Relaxed structures: InGaAl5As7

One point defect at a time was put into InGaAl5As7: As vacancy (site 3 of 7); As vacancy (site 7 of 7); As interstitial. The perfect cell has 28 atoms. Its lattice was held, and the atoms relaxed.

InGaAl5As7 (P1), relaxed in PBE (VASP):
28
Lattice="0 -8.1974 0 8.928 -2.0493 0.0018 -3.7573 4.0987 9.3104" pbc="T T T"
Al -0.014 -4.099 0.06
Al -0.014 0 0.06
As 7.532 -8.197 0.36
As 7.532 -4.099 0.36
Al 3.327 -6.148 1.344
Al 3.327 -2.05 1.344
As 1.93 -4.099 1.626
As 1.93 0 1.626
Ga 6.549 -8.197 2.652
Ga 6.549 -4.099 2.652
As 5.155 -6.148 3.034
As 5.155 -2.049 3.034
Al 0.958 -4.099 3.917
Al 0.958 0 3.917
As -0.42 -6.148 4.188
As -0.42 -2.05 4.188
Al 4.157 -6.148 5.318
Al 4.157 -2.049 5.318
As 2.768 -4.099 5.632
As 2.768 0 5.632
In -1.399 -2.048 6.65
In -1.399 2.05 6.65
As 5.932 -6.147 7.031
As 5.932 -2.049 7.031
Al 1.94 -4.099 7.992
Al 1.94 0 7.992
As 0.597 -2.049 8.398
As 0.597 2.049 8.398

A neutral As vacancy (site 3 of 7) in InGaAl5As7 (P1), 28-atom cell, spin-polarized, relaxed in PBE (VASP):
27
Lattice="0 -8.1974 0 8.928 -2.0493 0.0018 -3.7573 4.0987 9.3104" pbc="T T T"
As 7.625 -8.236 0.295
As 7.575 -4.068 0.278
Al 3.357 -6.141 1.31
Al 3.368 -2.057 1.336
As 1.939 -4.098 1.616
As 1.959 -0.001 1.68
Ga 6.67 -8.256 2.65
Ga 6.676 -4.048 2.651
As 5.277 -6.15 2.946
As 5.2 -2.055 3.025
Al 0.953 -4.114 3.905
Al 0.883 0.015 4.001
As -0.432 -2.087 4.339
As -0.468 -6.105 4.357
Al 4.032 -6.158 5.071
Al 4.253 -2.065 5.342
As 2.813 -4.096 5.645
As 2.809 -0.024 5.641
In -1.708 -2.428 6.814
In -1.795 2.491 6.816
As 6.061 -2.042 6.996
Al 1.945 -4.13 8.024
Al 1.871 0.034 7.983
As 0.579 -2.075 8.343
As 0.497 2.084 8.335
Al -3.624 -4.118 9.308
Al -3.736 0.005 9.288

A neutral As vacancy (site 7 of 7) in InGaAl5As7 (P1), 28-atom cell, spin-polarized, relaxed in PBE (VASP):
27
Lattice="0 -8.1974 0 8.928 -2.0493 0.0018 -3.7573 4.0987 9.3104" pbc="T T T"
Al 8.885 -6.13 0.03
As 7.527 -4.073 0.33
As 7.559 -8.2 0.384
Al 0.115 0.003 0.484
Al 3.462 -2.245 1.319
Al 3.285 -6.18 1.42
As 1.884 -4.108 1.633
Ga 6.543 -8.132 2.649
Ga 6.551 -4.139 2.628
As 5.185 -2.035 3.044
As 5.115 -6.138 3.119
Al 0.931 0.052 3.406
Al 0.934 -4.077 3.942
As -0.394 -1.996 4.147
As -0.416 -6.143 4.153
Al 4.118 -2.023 5.305
As 2.671 0.011 5.434
Al 4.166 -6.171 5.453
As 2.769 -4.098 5.649
In -1.389 -2.066 6.642
In -1.431 2.069 6.628
As 5.924 -2.052 7
As 5.941 -6.141 7.267
Al 1.94 -0.012 7.892
Al 1.96 -4.091 8.011
As 0.599 2.049 8.355
As 0.589 -2.057 8.457

A neutral As interstitial in InGaAl5As7 (P1), 28-atom cell, relaxed in PBE (VASP):
29
Lattice="0 -8.1974 0 8.928 -2.0493 0.0018 -3.7573 4.0987 9.3104" pbc="T T T"
As 7.611 -8.302 0.141
As 7.503 -4.148 0.275
Al 3.213 -2.183 1.243
Al 3.167 -6.16 1.32
As 1.767 -4.146 1.551
As 1.926 -0.098 1.609
Ga 7.212 -8.276 2.5
Ga 6.686 -4.161 2.601
As 4.876 -2.494 3.017
As 4.855 -5.808 3.053
As 5.221 -0.052 3.71
Al 1.103 -4.085 3.929
Al 1.105 -0.17 3.935
As -0.03 -6.229 4.215
As -0.38 -2.128 4.214
Al 4.042 -6.16 5.385
Al 4.13 -2.157 5.378
As 2.757 -0.104 5.742
As 2.704 -4.12 5.801
In -1.45 1.988 6.437
In -1.382 -2.139 6.661
As 5.94 -6.223 6.955
As 5.985 -2.124 6.961
Al 1.828 -0.054 8.024
Al 1.792 -4.19 8.074
As 0.464 1.967 8.335
As 0.541 -2.113 8.464
Al 5.112 -2.08 9.242
Al -3.706 3.975 9.291
